Relaxed structures: MgRuCoGe

One point defect at a time was put into MgRuCoGe: Mg vacancy; Ge-on-Mg antisite; Ge-on-Ru antisite. The perfect cell has 32 atoms. Its lattice was held, and the atoms relaxed.

MgRuCoGe (F-43m), relaxed in PBEsol (our DFT code):
{"group": "F-43m", "cell": {"a": 5.899}, "sites": [["Co", "4d", 0.25, 0.25, 0.75], ["Ge", "4b", 0, 0, 0.5], ["Mg", "4a", 0, 0, 0], ["Ru", "4c", 0.25, 0.25, 0.25]]}

MgRuCoGe (F-43m), relaxed in vdW-DF3-opt2 (Quantum ESPRESSO):
{"group": "F-43m", "cell": {"a": 5.926}, "sites": [["Co", "4d", 0.25, 0.25, 0.75], ["Ge", "4b", 0, 0, 0.5], ["Mg", "4a", 0, 0, 0], ["Ru", "4c", 0.25, 0.25, 0.25]]}

MgRuCoGe (F-43m), relaxed in r2SCAN+rVV10 (our DFT code):
{"group": "F-43m", "cell": {"a": 5.896}, "sites": [["Co", "4d", 0.25, 0.25, 0.75], ["Ge", "4b", 0, 0, 0.5], ["Mg", "4a", 0, 0, 0], ["Ru", "4c", 0.25, 0.25, 0.25]]}

A neutral Mg vacancy in MgRuCoGe (F-43m), 32-atom cell, relaxed in r2SCAN (our DFT code):
{"group": "F-43m", "cell": {"a": 11.827}, "sites": [["Co", "16e", 0.1247, 0.1247, 0.1247], ["Co", "16e", 0.125, 0.125, 0.625], ["Ge", "4c", 0.25, 0.25, 0.25], ["Ge", "4d", 0.25, 0.25, 0.75], ["Ge", "24f", 0, 0, 0.2504], ["Mg", "4b", 0, 0, 0.5], ["Mg", "24g", 0.003, 0.25, 0.75], ["Ru", "16e", 0.1159, 0.1159, 0.8841], ["Ru", "16e", 0.1251, 0.1251, 0.3749]]}

A neutral Mg vacancy in MgRuCoGe (F-43m), 32-atom cell, relaxed in PBEsol (our DFT code):
{"group": "F-43m", "cell": {"a": 11.799}, "sites": [["Co", "16e", 0.124, 0.124, 0.124], ["Co", "16e", 0.125, 0.125, 0.625], ["Ge", "4c", 0.25, 0.25, 0.25], ["Ge", "4d", 0.25, 0.25, 0.75], ["Ge", "24f", 0, 0, 0.2508], ["Mg", "4b", 0, 0, 0.5], ["Mg", "24g", 0.0035, 0.25, 0.75], ["Ru", "16e", 0.115, 0.115, 0.885], ["Ru", "16e", 0.1254, 0.1254, 0.3746]]}

A neutral Mg vacancy in MgRuCoGe (F-43m), 32-atom cell, relaxed in r2SCAN+rVV10 (our DFT code):
{"group": "F-43m", "cell": {"a": 11.792}, "sites": [["Co", "16e", 0.1252, 0.1252, 0.1252], ["Co", "16e", 0.1253, 0.1253, 0.6253], ["Ge", "4c", 0.25, 0.25, 0.25], ["Ge", "4d", 0.25, 0.25, 0.75], ["Ge", "24f", 0, 0, 0.2509], ["Mg", "4b", 0, 0, 0.5], ["Mg", "24g", 0.0031, 0.25, 0.75], ["Ru", "16e", 0.115, 0.115, 0.885], ["Ru", "16e", 0.1251, 0.1251, 0.3749]]}

A neutral Ge-on-Mg antisite in MgRuCoGe (F-43m), 32-atom cell, relaxed in r2SCAN (our DFT code):
{"group": "F-43m", "cell": {"a": 11.827}, "sites": [["Co", "16e", 0.1212, 0.1212, 0.1212], ["Co", "16e", 0.1258, 0.1258, 0.6258], ["Ge", "4a", 0, 0, 0], ["Ge", "4c", 0.25, 0.25, 0.25], ["Ge", "4d", 0.25, 0.25, 0.75], ["Ge", "24f", 0, 0, 0.2559], ["Mg", "4b", 0, 0, 0.5], ["Mg", "24g", 0.0013, 0.25, 0.75], ["Ru", "16e", 0.12, 0.12, 0.88], ["Ru", "16e", 0.1257, 0.1257, 0.3743]]}

A neutral Ge-on-Mg antisite in MgRuCoGe (F-43m), 32-atom cell, relaxed in PBEsol (our DFT code):
{"group": "F-43m", "cell": {"a": 11.799}, "sites": [["Co", "16e", 0.1209, 0.1209, 0.1209], ["Co", "16e", 0.1259, 0.1259, 0.6259], ["Ge", "4a", 0, 0, 0], ["Ge", "4c", 0.25, 0.25, 0.25], ["Ge", "4d", 0.25, 0.25, 0.75], ["Ge", "24f", 0, 0, 0.2556], ["Mg", "4b", 0, 0, 0.5], ["Mg", "24g", 0.0012, 0.25, 0.75], ["Ru", "16e", 0.1202, 0.1202, 0.8798], ["Ru", "16e", 0.1259, 0.1259, 0.3741]]}

A neutral Ge-on-Mg antisite in MgRuCoGe (F-43m), 32-atom cell, relaxed in r2SCAN+rVV10 (our DFT code):
{"group": "F-43m", "cell": {"a": 11.792}, "sites": [["Co", "16e", 0.1213, 0.1213, 0.1213], ["Co", "16e", 0.1258, 0.1258, 0.6258], ["Ge", "4a", 0, 0, 0], ["Ge", "4c", 0.25, 0.25, 0.25], ["Ge", "4d", 0.25, 0.25, 0.75], ["Ge", "24f", 0, 0, 0.2557], ["Mg", "4b", 0, 0, 0.5], ["Mg", "24g", 0.0012, 0.25, 0.75], ["Ru", "16e", 0.1201, 0.1201, 0.8799], ["Ru", "16e", 0.1257, 0.1257, 0.3743]]}

A neutral Ge-on-Ru antisite in MgRuCoGe (F-43m), 32-atom cell, relaxed in r2SCAN (our DFT code):
{"group": "F-43m", "cell": {"a": 11.827}, "sites": [["Co", "4c", 0.25, 0.25, 0.25], ["Co", "4d", 0.25, 0.25, 0.75], ["Co", "24f", 0, 0, 0.2464], ["Ge", "4a", 0, 0, 0], ["Ge", "16e", 0.1252, 0.1252, 0.3748], ["Ge", "16e", 0.1323, 0.1323, 0.8677], ["Mg", "16e", 0.1236, 0.1236, 0.6236], ["Mg", "16e", 0.1269, 0.1269, 0.1269], ["Ru", "4b", 0, 0, 0.5], ["Ru", "24g", 0.0005, 0.25, 0.75]]}

A neutral Ge-on-Ru antisite in MgRuCoGe (F-43m), 32-atom cell, relaxed in PBEsol (our DFT code):
{"group": "F-43m", "cell": {"a": 11.799}, "sites": [["Co", "4c", 0.25, 0.25, 0.25], ["Co", "4d", 0.25, 0.25, 0.75], ["Co", "24f", 0, 0, 0.2466], ["Ge", "4a", 0, 0, 0], ["Ge", "16e", 0.1252, 0.1252, 0.3748], ["Ge", "16e", 0.1321, 0.1321, 0.8679], ["Mg", "16e", 0.1237, 0.1237, 0.6237], ["Mg", "16e", 0.1268, 0.1268, 0.1268], ["Ru", "4b", 0, 0, 0.5], ["Ru", "24g", 0.0003, 0.25, 0.75]]}

A neutral Ge-on-Ru antisite in MgRuCoGe (F-43m), 32-atom cell, relaxed in vdW-DF3-opt2 (Quantum ESPRESSO):
{"group": "F-43m", "cell": {"a": 11.852}, "sites": [["Co", "4c", 0.25, 0.25, 0.25], ["Co", "4d", 0.25, 0.25, 0.75], ["Co", "24f", 0, 0, 0.2467], ["Ge", "4a", 0, 0, 0], ["Ge", "16e", 0.1252, 0.1252, 0.3748], ["Ge", "16e", 0.1324, 0.1324, 0.8676], ["Mg", "16e", 0.1236, 0.1236, 0.6236], ["Mg", "16e", 0.1267, 0.1267, 0.1267], ["Ru", "4b", 0, 0, 0.5], ["Ru", "24g", 0.0003, 0.25, 0.75]]}

A neutral Ge-on-Ru antisite in MgRuCoGe (F-43m), 32-atom cell, relaxed in r2SCAN+rVV10 (our DFT code):
{"group": "F-43m", "cell": {"a": 11.792}, "sites": [["Co", "4c", 0.25, 0.25, 0.25], ["Co", "4d", 0.25, 0.25, 0.75], ["Co", "24f", 0, 0, 0.2462], ["Ge", "4a", 0, 0, 0], ["Ge", "16e", 0.1252, 0.1252, 0.3748], ["Ge", "16e", 0.1322, 0.1322, 0.8678], ["Mg", "16e", 0.1236, 0.1236, 0.6236], ["Mg", "16e", 0.127, 0.127, 0.127], ["Ru", "4b", 0, 0, 0.5], ["Ru", "24g", 0.0004, 0.25, 0.75]]}
